Crystal record: HfZr5C3N3 (P3m1)

This crystal was modelled from HfNb5C3N3 (P3m1; itself made from NbN by substitution) by replacing Nb by Zr.

Method
Structure relaxed by r2SCAN in our DFT code. Relaxed separately: PBEsol (our DFT code).

Computing times, on virtual CPUs of a shared AMD EPYC server
Method | k-points | One run
r2SCAN (our DFT code) | 11×11×2 | 71 s on 1 CPU
PBEsol (our DFT code) | 11×11×2 | 46 s on 1 CPU
r2SCAN-L (VASP) | 11×11×2 | not given
r2SCAN+SOC (our DFT code) | 11×11×2 | 2.6 min on 1 CPU
HSE06 (our DFT code) | 10×10×2 | 1.9 min on 4 CPUs
HSE03+SOC (our DFT code) | 10×10×2 | 3.4 min on 16 CPUs
One run is the wall time to compute the 12-atom cell from scratch, at fixed geometry with those k-points, plus any analysis of its bands, orbitals and charges, which differs between methods.

The formation energy's elemental references include diamond-cubic C. The resistivity is only the part that phonons cause in a perfect, ordered crystal, by the Boltzmann equation with harmonic phonons and no thermal expansion. In tests, half of 74 compounds measured 1.1 to 2 times r2SCAN's value, or 1.2 to 2.1 times PBEsol's, in part from their defects. A quarter measured more, carbides often several times as much, and a few about a third less than was computed. Spin-orbit coupling is left out, and can matter with Hf: in tests with Ta, W, Re, Ir and Pt, leaving it out put the resistivity 4 to 36% low. The mean over directions is the inverse of the mean conductivity, and is near a polycrystal's value.

Structure
The crystal is trigonal (P3m1). Its primitive cell in POSCAR format:
HfZr5C3N3
1.0
3.2302 0 0
-1.6151 2.7974 0
0 0 16.5964
C N Zr Hf
3 3 5 1
Direct
0.3333 0.6667 0.169
0.3333 0.6667 0.9981
0.3333 0.6667 0.832
0.3333 0.6667 0.5004
0.3333 0.6667 0.3377
0.3333 0.6667 0.6631
0 0 0.2466
0.6667 0.3333 0.081
0 0 0.5828
0.6667 0.3333 0.4179
0.6667 0.3333 0.754
0 0 0.9175

Stability
At 0 K, r2SCAN finds no imaginary vibration in a supercell of 600 atoms.

Properties
Method | Formation energy (eV/atom) | Volume per atom (Å³) | Resistivity from phonons at 300 K (mean over directions), in μΩ cm | Bulk modulus (GPa)
r2SCAN | −1.378 | 12.50 | 34.7 | n/a
PBEsol | −1.315 | 12.20 | 37.4 | 243

It has no band gap in r2SCAN, and the states at the Fermi level are mainly Zr d. It has none in HSE06 or HSE03+SOC either.